Ti3Fe2Ag (P4/mmm)

Ti3Fe2Ag was derived from Ti3Fe2Pd (P4/mmm) by replacing Pd by Ag.

VASP relaxed the cell in r2SCAN, with PBE PAW potentials (Ti_sv, Fe, Ag), a 450 eV cutoff, Gaussian smearing of 0.1 eV. A copy was also relaxed with PBEsol (VASP), the machine-learned potential PET-OMat-S and OFR2 (VASP).

Computing times, on virtual CPUs of a shared Intel Xeon server
Method | k-points | One run
r2SCAN (VASP) | 12×12×4 | not given
r2SCAN (GPAW) | 12×12×4 | 82 s on 6 CPUs
PBEsol (VASP) | 12×12×4 | not given
OFR2 (VASP) | 12×12×4 | not given
PET-OMat-S | n/a | under 1 s on 1 CPU
One run is the wall time to compute the 6-atom cell from scratch, at fixed geometry with those k-points, plus any analysis of its bands, orbitals and charges, which differs between methods.

The properties listed below are for a state with no moment on Fe. OFR2 is an orbital-free form of r2SCAN, made for metals, which takes the density's Laplacian in place of the kinetic energy density. The density of states is a broadened average over interpolated bands, and can be 20% or more from the value at the Fermi level itself.

Property | r2SCAN | PBEsol | PET-OMat-S | OFR2
Formation energy (eV/atom) | −0.106 | −0.296 | −0.248 | −0.239
Volume per atom (Å³) | 14.20 | 13.81 | 14.43 | 13.94
Bulk modulus (GPa) | 159 | 163 | 140 | n/a
Density of states at E_F (states/eV per atom) | 0.65 | 0.71 | n/a | 0.69
Shear modulus (GPa) | 71 | 67 | 52 | n/a
Debye temperature from elasticity (K) | 436 | 422 | 376 | n/a
Highest phonon at Γ (cm⁻¹) | n/a | 334 | 313 | n/a

It has no band gap in r2SCAN, and the states at the Fermi level are mainly Ti d and Fe d.

At 0 K, PBEsol finds no imaginary vibration at the zone centre.

The crystal is tetragonal, P4/mmm (No. 123), with a = 2.893 Å, c = 10.180 Å. Its sites are Ti 1a (0, 0, 0), 2g (0, 0, 0.2931); Fe 2h (1/2, 1/2, 0.1472); Ag 1d (1/2, 1/2, 1/2).